Relaxed structures: WMo3S7Se

One point defect at a time was put into WMo3S7Se: S vacancy (site 6 of 7); Se-on-S antisite (site 7 of 7). The perfect cell has 24 atoms. Its lattice was held, and the atoms relaxed.

WMo3S7Se (Cm), relaxed in r2SCAN+D3(BJ) (VASP):
{"group": "Cm", "cell": {"a": 25.495, "b": 3.185, "c": 5.515, "beta": 102.47}, "sites": [["Mo", "2a", 0.1271, 0.5, 0.958], ["Mo", "2a", 0.1271, 0, 0.4633], ["Mo", "2a", 0.3742, 0, 0.0416], ["S", "2a", 0.0649, 0, 0.7319], ["S", "2a", 0.1885, 0.5, 0.3549], ["S", "2a", 0.1896, 0, 0.8568], ["S", "2a", 0.3117, 0.5, 0.1454], ["S", "2a", 0.3118, 0, 0.6445], ["S", "2a", 0.4364, 0, 0.7684], ["S", "2a", 0.4364, 0.5, 0.2704], ["Se", "2a", 0.0584, 0.5, 0.2254], ["W", "2a", 0.374, 0.5, 0.5394]]}

WMo3S7Se (Cm), relaxed in rev-vdW-DF2 (VASP):
{"group": "Cm", "cell": {"a": 25.508, "b": 3.184, "c": 5.513, "beta": 102.46}, "sites": [["Mo", "2a", 0.1271, 0.5, 0.9581], ["Mo", "2a", 0.1272, 0, 0.4633], ["Mo", "2a", 0.3741, 0, 0.0414], ["S", "2a", 0.0644, 0, 0.7313], ["S", "2a", 0.1891, 0.5, 0.3554], ["S", "2a", 0.1902, 0, 0.8574], ["S", "2a", 0.3111, 0, 0.6443], ["S", "2a", 0.3111, 0.5, 0.1445], ["S", "2a", 0.437, 0.5, 0.2707], ["S", "2a", 0.437, 0, 0.7693], ["Se", "2a", 0.0577, 0.5, 0.2247], ["W", "2a", 0.374, 0.5, 0.5396]]}

A neutral S vacancy (site 6 of 7) in WMo3S7Se (Cm), 24-atom cell, relaxed in r2SCAN+D3(BJ) (VASP):
23
Lattice="-1.1149 -3.1851 5.4011 1.1149 -3.1851 -5.4011 12.7462 -1.5925 -0.1792" pbc="T T T"
S 11.914 -4.808 -4.087
S 5.535 -4.775 -3.55
Mo 3.847 -3.185 -2.945
W 10.041 -4.744 -2.608
S 1.965 -3.185 -1.47
S 11.373 -6.37 -1.44
S 11.369 -3.185 -1.405
S 5.006 -6.37 -0.841
S 5.007 -3.185 -0.844
Mo 3.299 -4.777 -0.272
Mo 3.299 -1.593 -0.272
Mo 9.482 -6.37 0.094
Mo 9.48 -3.185 0.052
S 7.777 -4.795 0.678
S 7.777 -1.575 0.678
Se 1.248 -4.777 1.196
Se 1.249 -1.593 1.195
S 10.799 -4.747 1.314
S 4.42 -4.78 1.851
Mo 2.736 -3.185 2.457
W 8.926 -4.811 2.793
S 7.23 -3.185 3.379
S 0.851 -3.185 3.93

A neutral S vacancy (site 6 of 7) in WMo3S7Se (Cm), 24-atom cell, relaxed in rev-vdW-DF2 (VASP):
23
Lattice="-1.1146 -3.1844 5.3995 1.1146 -3.1844 -5.3995 12.7528 -1.5922 -0.177" pbc="T T T"
S 11.932 -4.807 -4.082
S 5.551 -4.774 -3.546
Mo 3.85 -3.185 -2.944
W 10.044 -4.741 -2.603
S 1.951 -3.184 -1.473
S 11.391 -6.369 -1.433
S 11.395 -3.184 -1.397
S 5.02 -6.369 -0.838
S 5.021 -3.185 -0.841
Mo 3.3 -4.776 -0.271
Mo 3.3 -1.592 -0.272
Mo 9.488 -6.369 0.095
Mo 9.486 -3.184 0.052
S 7.769 -4.793 0.674
S 7.769 -1.575 0.674
Se 1.229 -4.776 1.191
Se 1.23 -1.593 1.191
S 10.817 -4.746 1.318
S 4.436 -4.779 1.853
Mo 2.738 -3.184 2.456
W 8.929 -4.813 2.797
S 7.218 -3.184 3.378
S 0.838 -3.185 3.926

A neutral Se-on-S antisite (site 7 of 7) in WMo3S7Se (Cm), 24-atom cell, relaxed in r2SCAN+D3(BJ) (VASP):
24
Lattice="-1.1149 -3.1851 5.4011 1.1149 -3.1851 -5.4011 12.7462 -1.5925 -0.1792" pbc="T T T"
S 11.916 -4.777 -4.117
S 5.532 -4.778 -3.537
Mo 3.847 -3.186 -2.929
W 10.027 -4.765 -2.648
S 8.317 -3.185 -2.049
S 1.963 -3.183 -1.456
Se 11.518 -6.37 -1.393
S 11.36 -3.185 -1.427
S 5 -6.369 -0.826
S 5 -3.186 -0.825
Mo 3.292 -4.778 -0.256
Mo 3.294 -1.593 -0.256
Mo 9.468 -6.37 0.085
Mo 9.47 -3.185 0.071
S 7.76 -4.776 0.653
S 7.76 -1.594 0.652
Se 1.247 -4.778 1.219
Se 1.244 -1.593 1.211
S 10.801 -4.778 1.284
S 4.416 -4.777 1.865
Mo 2.732 -3.184 2.472
W 8.912 -4.79 2.753
S 7.23 -3.185 3.356
S 0.848 -3.187 3.945

A neutral Se-on-S antisite (site 7 of 7) in WMo3S7Se (Cm), 24-atom cell, relaxed in rev-vdW-DF2 (VASP):
24
Lattice="-1.1146 -3.1844 5.3995 1.1146 -3.1844 -5.3995 12.7528 -1.5922 -0.177" pbc="T T T"
S 11.936 -4.776 -4.112
S 5.55 -4.777 -3.532
Mo 3.85 -3.186 -2.927
W 10.031 -4.764 -2.645
S 8.305 -3.184 -2.048
S 1.95 -3.182 -1.458
Se 11.544 -6.369 -1.386
S 11.381 -3.185 -1.42
S 5.016 -6.368 -0.821
S 5.015 -3.185 -0.821
Mo 3.293 -4.777 -0.255
Mo 3.296 -1.592 -0.254
Mo 9.474 -6.369 0.085
Mo 9.476 -3.185 0.072
S 7.751 -4.775 0.648
S 7.75 -1.594 0.648
Se 1.229 -4.777 1.216
Se 1.226 -1.592 1.208
S 10.822 -4.777 1.287
S 4.433 -4.776 1.868
Mo 2.735 -3.183 2.473
W 8.916 -4.789 2.755
S 7.218 -3.185 3.354
S 0.835 -3.186 3.941
